Relaxed structures: PdHg

In PdHg, every Pd atom was replaced by Mn, Ni, Zn or Pt. Each began in the structure of PdHg, and the atoms and the lattice relaxed within its symmetry.

PtHg (P4/mmm), relaxed in r2SCAN (VASP):
{"group": "P4/mmm", "cell": {"a": 3.006, "c": 3.929}, "sites": [["Hg", "1a", 0, 0, 0], ["Pt", "1d", 0.5, 0.5, 0.5]]}

NiHg (P4/mmm), held on the lattice of PdHg, spin-polarized, relaxed in PBE (VASP):
{"group": "P4/mmm", "cell": {"a": 3.083, "c": 3.813}, "sites": [["Hg", "1a", 0, 0, 0], ["Ni", "1d", 0.5, 0.5, 0.5]]}
